Tetragonal WNi4Ag3 from first principles

WNi4Ag3 was built from WPt4Cu3 (I4/mmm) by replacing Cu by Ag, then replacing Pt by Ni.

Method
Structure relaxed by r2SCAN in a DFT program. Relaxed separately: the hybrid HSEsol and PBEsol.

Computing times, on virtual CPUs of a shared AMD EPYC server
Method | k-points | One run
r2SCAN | 9×9×9 | 84 s on 1 CPU
PBEsol | 9×9×9 | 63 s on 1 CPU
r2SCAN+rVV10 | 9×9×9 | 83 s on 2 CPUs
HSEsol | 7×7×7 | 46 s on 8 CPUs
One run is the wall time to compute the 8-atom cell from scratch, at fixed geometry with those k-points, plus any analysis of its bands, orbitals and charges, which differs between methods.

The properties listed below are for a state with no moment on Ni. HSEsol tends to make a metal's bands too wide and its moments too large, so a GGA is often nearer to measurement. HSEsol is HSE06's screened hybrid on PBEsol in place of PBE. The density of states is a broadened average over interpolated bands, and can be 20% or more from the value at the Fermi level itself.

Structure
The crystal is tetragonal (I4/mmm). Its primitive cell in JSON:
{"lattice_angstrom": [[0.0, -3.9151, 0.0], [-3.9151, 0.0, 0.0], [1.9576, -1.9576, -7.078]], "species": ["Ag", "Ag", "Ag", "W", "Ni", "Ni", "Ni", "Ni"], "fractional": [[0.5, 0.5, 0.0], [0.2516, 0.7484, 0.4967], [0.7484, 0.2516, 0.5033], [0.0, 0.0, 0.0], [0.6158, 0.8842, 0.7685], [0.3842, 0.1158, 0.2315], [0.1158, 0.3842, 0.7685], [0.8842, 0.6158, 0.2315]]}

Stability
At 0 K, PBEsol finds no imaginary vibration at the zone centre, though the machine-learned potential PET-OMat-S finds it unstable, with imaginary vibration in a supercell of 32 atoms (down to 41i cm⁻¹). In r2SCAN it is unstable against its elements.

Properties
Property | Method and value
Formation energy (eV/atom) | r2SCAN gives 0.308, PBEsol gives 0.231
Volume per atom (Å³) | r2SCAN gives 13.56, HSEsol gives 13.19, PBEsol gives 13.31
Bulk modulus (GPa) | r2SCAN gives 170, PBEsol gives 183
Density of states at E_F (states/eV per atom) | r2SCAN gives 0.57, HSEsol gives 0.38, PBEsol gives 0.65

It has no band gap in r2SCAN, and the states at the Fermi level are mainly Ni d and W d. It has none in HSEsol either. The force field EAM has no result, as it relaxes the crystal to another structure.